Relaxed structures: Ti2Ga

Biaxial strain was applied to Ti2Ga in the (0001) plane. Positive strain is tensile. The atoms and the rest of the lattice relaxed, so that the only stress is the imposed one.

Ti2Ga (P63/mmc), relaxed in PBEsol (our DFT code):
{"group": "P6_3/mmc", "cell": {"a": 4.475, "c": 5.387}, "sites": [["Ga", "2c", "1/3", "2/3", 0.25], ["Ti", "2a", 0, 0, 0], ["Ti", "2d", "1/3", "2/3", 0.75]]}

Ti2Ga (P63/mmc), relaxed in vdW-DF-C09 (SIESTA):
{"group": "P6_3/mmc", "cell": {"a": 4.497, "c": 5.397}, "sites": [["Ga", "2c", "1/3", "2/3", 0.25], ["Ti", "2a", 0, 0, 0], ["Ti", "2d", "1/3", "2/3", 0.75]]}

Ti2Ga (P63/mmc), -1.5% biaxial strain in the (0001) plane, relaxed in PBEsol (our DFT code):
{"group": "P6_3/mmc", "cell": {"a": 4.408, "c": 5.433}, "sites": [["Ga", "2c", "1/3", "2/3", 0.25], ["Ti", "2a", 0, 0, 0], ["Ti", "2d", "1/3", "2/3", 0.75]]}

Ti2Ga (P63/mmc), -1.5% biaxial strain in the (0001) plane, relaxed in LDA (Quantum ESPRESSO):
{"group": "P6_3/mmc", "cell": {"a": 4.365, "c": 5.355}, "sites": [["Ga", "2c", "1/3", "2/3", 0.25], ["Ti", "2a", 0, 0, 0], ["Ti", "2d", "1/3", "2/3", 0.75]]}

Ti2Ga (P63/mmc), -3% biaxial strain in the (0001) plane, relaxed in PBEsol (our DFT code):
{"group": "P6_3/mmc", "cell": {"a": 4.341, "c": 5.48}, "sites": [["Ga", "2c", "1/3", "2/3", 0.25], ["Ti", "2a", 0, 0, 0], ["Ti", "2d", "1/3", "2/3", 0.75]]}

Ti2Ga (P63/mmc), -3% biaxial strain in the (0001) plane, relaxed in LDA (Quantum ESPRESSO):
{"group": "P6_3/mmc", "cell": {"a": 4.299, "c": 5.407}, "sites": [["Ga", "2c", "1/3", "2/3", 0.25], ["Ti", "2a", 0, 0, 0], ["Ti", "2d", "1/3", "2/3", 0.75]]}

Ti2Ga (P63/mmc), -4.5% biaxial strain in the (0001) plane, relaxed in PBEsol (our DFT code):
{"group": "P6_3/mmc", "cell": {"a": 4.273, "c": 5.531}, "sites": [["Ga", "2c", "1/3", "2/3", 0.25], ["Ti", "2a", 0, 0, 0], ["Ti", "2d", "1/3", "2/3", 0.75]]}

Ti2Ga (P63/mmc), -4.5% biaxial strain in the (0001) plane, relaxed in LDA (Quantum ESPRESSO):
{"group": "P6_3/mmc", "cell": {"a": 4.232, "c": 5.46}, "sites": [["Ga", "2c", "1/3", "2/3", 0.25], ["Ti", "2a", 0, 0, 0], ["Ti", "2d", "1/3", "2/3", 0.75]]}

Ti2Ga (P63/mmc), -4.5% biaxial strain in the (0001) plane, relaxed in r2SCAN (our DFT code):
{"group": "P6_3/mmc", "cell": {"a": 4.3, "c": 5.588}, "sites": [["Ga", "2c", "1/3", "2/3", 0.25], ["Ti", "2a", 0, 0, 0], ["Ti", "2d", "1/3", "2/3", 0.75]]}

Ti2Ga (P63/mmc), -4.5% biaxial strain in the (0001) plane, relaxed in vdW-DF-C09 (SIESTA):
{"group": "P6_3/mmc", "cell": {"a": 4.295, "c": 5.533}, "sites": [["Ga", "2c", "1/3", "2/3", 0.25], ["Ti", "2a", 0, 0, 0], ["Ti", "2d", "1/3", "2/3", 0.75]]}

Ti2Ga (P63/mmc), -4.5% biaxial strain in the (0001) plane, other dimensions held, relaxed in PBEsol (our DFT code):
{"group": "P6_3/mmc", "cell": {"a": 4.273, "c": 5.387}, "sites": [["Ga", "2c", "1/3", "2/3", 0.25], ["Ti", "2a", 0, 0, 0], ["Ti", "2d", "1/3", "2/3", 0.75]]}

Ti2Ga (P63/mmc), -4.5% biaxial strain in the (0001) plane, other dimensions held, relaxed in LDA (Quantum ESPRESSO):
{"group": "P6_3/mmc", "cell": {"a": 4.232, "c": 5.309}, "sites": [["Ga", "2c", "1/3", "2/3", 0.25], ["Ti", "2a", 0, 0, 0], ["Ti", "2d", "1/3", "2/3", 0.75]]}
